Computed properties of In7AlP8 (R3m)

In7AlP8 was built from In7AlAs8 (R3m; itself made from InAs by substitution) by replacing As by P.

Method
Our DFT code relaxed the cell in r2SCAN, with our DFT code's soft PAW datasets, plane waves to 500 eV, Gaussian smearing of 0.02 eV. That geometry also served for the hybrid HSE06 (our DFT code).

Computing times, on virtual CPUs of a shared AMD EPYC server
Method | k-points | One run
r2SCAN (our DFT code) | 7×7×7 | 2.2 min on 2 CPUs
MS1 (VASP) | 7×7×7 | not given
HSE06 (our DFT code) | 4×4×4 | 80 s on 4 CPUs
PBE0-1/3 (our DFT code) | 4×4×4 | 1.9 min on 4 CPUs
One run is the wall time to compute the 16-atom cell from scratch, at fixed geometry with those k-points, plus any analysis of its bands, orbitals and charges, which differs between methods.

The formation energy's elemental references include orthorhombic P. For the thermal conductivity, force constants were fitted to randomly displaced supercells, with k-meshes of their own, for the phonons' Boltzmann equation with three-phonon, four-phonon and isotope scattering. The crystal is perfect, ordered and at its 0 K volume, and conduction and scattering by electrons are left out. With r2SCAN or PBEsol, half of about 90 measured crystals came within a fifth and nine in ten within a factor of 2, not counting the softest and most anharmonic, for which no value is given. A random alloy can conduct several times less than an ordered one, and tens of times less if its masses differ widely. A learned potential lacks long-range dipole forces, and is typically 10 to 25% from DFT.

Structure
The crystal is trigonal (R3m). Its primitive cell in extended XYZ format, in Å:
16
Lattice="-2.0689 3.5835 0 2.0689 3.5835 0 -2.0689 -1.1945 -27.0532" pbc="T T T"
Al -2.069 3.583 -2.529
P -2.069 3.583 -0.167
P -2.069 1.194 -23.794
P -2.069 3.583 -20.366
P 0 2.389 -16.937
P 0 4.778 -13.509
P -2.069 3.583 -10.08
P 0 2.389 -6.652
P 0 4.778 -3.2
In -2.069 1.194 -26.345
In -2.069 3.583 -22.92
In 0 2.389 -19.491
In -2.069 1.194 -16.062
In -2.069 3.583 -12.633
In 0 2.389 -9.205
In 0 4.778 -5.772

Properties
Property | Method and value
Band gap (eV) | r2SCAN gives 1.22, HSE06 gives 1.57
Formation energy (eV/atom) | r2SCAN gives −0.409
Volume per atom (Å³) | r2SCAN gives 25.07
Mean lattice thermal conductivity at 300 K (W/(m K)) | r2SCAN gives 34.5

In r2SCAN the gap is direct; the valence edge is mainly P p; the conduction edge is mainly In s and P s. PBE0-1/3 typically makes a semiconductor's gap 1.1 eV too wide. The hybrid PBE0-1/3 in our DFT code disagrees on the band gap, giving 2.72 eV. PBEsol in our DFT code disagrees on the formation energy, giving −0.244 eV/atom.

Stability
At 0 K, r2SCAN finds no imaginary vibration at the zone centre.